Relaxed structures: SnGeSi6

Biaxial strain was applied to SnGeSi6 in the (100) plane. Positive strain is tensile. The atoms and the rest of the lattice relaxed, so that the only stress is the imposed one.

SnGeSi6 (I-4), relaxed in HSE06 (VASP):
{"group": "I-4", "cell": {"a": 5.601, "c": 11.173}, "sites": [["Ge", "2d", 0, 0.5, 0.75], ["Si", "2a", 0, 0, 0], ["Si", "2c", 0, 0.5, 0.25], ["Si", "8g", 0.2295, 0.7624, 0.1295], ["Sn", "2b", 0, 0, 0.5]]}

SnGeSi6 (I-4), relaxed in PBEsol (VASP):
{"group": "I-4", "cell": {"a": 5.598, "c": 11.166}, "sites": [["Ge", "2d", 0, 0.5, 0.75], ["Si", "2a", 0, 0, 0], ["Si", "2c", 0, 0.5, 0.25], ["Si", "8g", 0.2295, 0.7629, 0.1297], ["Sn", "2b", 0, 0, 0.5]]}

SnGeSi6 (I-4), relaxed in r2SCAN (VASP):
{"group": "I-4", "cell": {"a": 5.606, "c": 11.184}, "sites": [["Ge", "2d", 0, 0.5, 0.75], ["Si", "2a", 0, 0, 0], ["Si", "2c", 0, 0.5, 0.25], ["Si", "8g", 0.2295, 0.7627, 0.1296], ["Sn", "2b", 0, 0, 0.5]]}

SnGeSi6 (I-4), -1.2% biaxial strain in the (100) plane, relaxed in HSE06 (VASP):
{"group": "C2", "cell": {"a": 7.909, "b": 11.039, "c": 5.533, "beta": 134.4}, "sites": [["Ge", "2b", 0, 0.2502, 0.5], ["Si", "2a", 0, 0, 0], ["Si", "2b", 0, 0.7498, 0.5], ["Si", "4c", 0.2295, 0.8704, 0.992], ["Si", "4c", 0.2374, 0.1296, 0.4669], ["Sn", "2a", 0, 0.5, 0]]}

SnGeSi6 (I-4), -1.2% biaxial strain in the (100) plane, relaxed in PBEsol (VASP):
{"group": "C2", "cell": {"a": 7.908, "b": 11.032, "c": 5.531, "beta": 134.38}, "sites": [["Ge", "2b", 0, 0.2503, 0.5], ["Si", "2a", 0, 0, 0], ["Si", "2b", 0, 0.7497, 0.5], ["Si", "4c", 0.2295, 0.8702, 0.9924], ["Si", "4c", 0.2369, 0.1298, 0.4665], ["Sn", "2a", 0, 0.5, 0]]}

SnGeSi6 (I-4), -1.2% biaxial strain in the (100) plane, relaxed in r2SCAN (VASP):
{"group": "C2", "cell": {"a": 7.917, "b": 11.05, "c": 5.539, "beta": 134.4}, "sites": [["Ge", "2b", 0, 0.2502, 0.5], ["Si", "2a", 0, 0, 0], ["Si", "2b", 0, 0.7497, 0.5], ["Si", "4c", 0.2295, 0.8703, 0.9922], ["Si", "4c", 0.2371, 0.1297, 0.4666], ["Sn", "2a", 0, 0.5, 0]]}

SnGeSi6 (I-4), +1.2% biaxial strain in the (100) plane, relaxed in HSE06 (VASP):
{"group": "C2", "cell": {"a": 7.932, "b": 11.308, "c": 5.55, "beta": 134.4}, "sites": [["Ge", "2b", 0, 0.7498, 0.5], ["Si", "2a", 0, 0, 0], ["Si", "2b", 0, 0.2502, 0.5], ["Si", "4c", 0.2296, 0.1294, 0.9918], ["Si", "4c", 0.2376, 0.8705, 0.4672], ["Sn", "2a", 0, 0.5, 0]]}

SnGeSi6 (I-4), +1.2% biaxial strain in the (100) plane, relaxed in PBEsol (VASP):
{"group": "C2", "cell": {"a": 7.926, "b": 11.3, "c": 5.543, "beta": 134.38}, "sites": [["Ge", "2b", 0, 0.2503, 0.5], ["Si", "2a", 0, 0, 0], ["Si", "2b", 0, 0.7497, 0.5], ["Si", "4c", 0.2295, 0.8704, 0.4668], ["Si", "4c", 0.2371, 0.1296, 0.0077], ["Sn", "2a", 0, 0.5, 0]]}

SnGeSi6 (I-4), +1.2% biaxial strain in the (100) plane, relaxed in r2SCAN (VASP):
{"group": "C2", "cell": {"a": 7.941, "b": 11.319, "c": 5.556, "beta": 134.4}, "sites": [["Ge", "2b", 0, 0.2502, 0.5], ["Si", "2a", 0, 0, 0], ["Si", "2b", 0, 0.7498, 0.5], ["Si", "4c", 0.2295, 0.8705, 0.467], ["Si", "4c", 0.2373, 0.1295, 0.0078], ["Sn", "2a", 0, 0.5, 0]]}

SnGeSi6 (I-4), +2.4% biaxial strain in the (100) plane, relaxed in HSE06 (VASP):
{"group": "C2", "cell": {"a": 7.945, "b": 11.442, "c": 5.499, "beta": 133.79}, "sites": [["Ge", "2a", 0, 0.7496, 0], ["Si", "2a", 0, 0.2504, 0], ["Si", "2b", 0, 0.9999, 0.5], ["Si", "4c", 0.2296, 0.1294, 0.4916], ["Si", "4c", 0.2377, 0.8706, 0.9673], ["Sn", "2b", 0, 0.5001, 0.5]]}

SnGeSi6 (I-4), +2.4% biaxial strain in the (100) plane, relaxed in PBEsol (VASP):
{"group": "C2", "cell": {"a": 7.935, "b": 11.434, "c": 5.487, "beta": 133.75}, "sites": [["Ge", "2b", 0, 0.7495, 0.5], ["Si", "2a", 0, 0.9999, 0], ["Si", "2b", 0, 0.2505, 0.5], ["Si", "4c", 0.2294, 0.1295, 0.9919], ["Si", "4c", 0.2372, 0.8705, 0.4666], ["Sn", "2a", 0, 0.5001, 0]]}

SnGeSi6 (I-4), +2.4% biaxial strain in the (100) plane, relaxed in r2SCAN (VASP):
{"group": "C2", "cell": {"a": 7.953, "b": 11.453, "c": 5.504, "beta": 133.79}, "sites": [["Ge", "2b", 0, 0.7496, 0.5], ["Si", "2a", 0, 0.9999, 0], ["Si", "2b", 0, 0.2505, 0.5], ["Si", "4c", 0.2295, 0.1295, 0.9918], ["Si", "4c", 0.2374, 0.8705, 0.4669], ["Sn", "2a", 0, 0.5001, 0]]}

SnGeSi6 (I-4), +2.4% biaxial strain in the (100) plane, other dimensions held, relaxed in HSE06 (VASP):
{"group": "C2", "cell": {"a": 8.016, "b": 11.442, "c": 5.601, "beta": 134.32}, "sites": [["Ge", "2b", 0, 0.2502, 0.5], ["Si", "2a", 0, 0, 0], ["Si", "2b", 0, 0.7498, 0.5], ["Si", "4c", 0.2297, 0.8707, 0.4677], ["Si", "4c", 0.2379, 0.1293, 0.0082], ["Sn", "2a", 0, 0.5, 0]]}

SnGeSi6 (I-4), +2.4% biaxial strain in the (100) plane, other dimensions held, relaxed in PBEsol (VASP):
{"group": "C2", "cell": {"a": 8.012, "b": 11.434, "c": 5.598, "beta": 134.32}, "sites": [["Ge", "2b", 0, 0.2503, 0.5], ["Si", "2a", 0, 0, 0], ["Si", "2b", 0, 0.7497, 0.5], ["Si", "4c", 0.2295, 0.8706, 0.4672], ["Si", "4c", 0.2375, 0.1295, 0.0079], ["Sn", "2a", 0, 0.5, 0]]}

SnGeSi6 (I-4), +2.4% biaxial strain in the (100) plane, other dimensions held, relaxed in r2SCAN (VASP):
{"group": "C2", "cell": {"a": 8.025, "b": 11.453, "c": 5.607, "beta": 134.32}, "sites": [["Ge", "2b", 0, 0.2502, 0.5], ["Si", "2a", 0, 0, 0], ["Si", "2b", 0, 0.7498, 0.5], ["Si", "4c", 0.2296, 0.8706, 0.4674], ["Si", "4c", 0.2376, 0.1294, 0.008], ["Sn", "2a", 0, 0.5, 0]]}
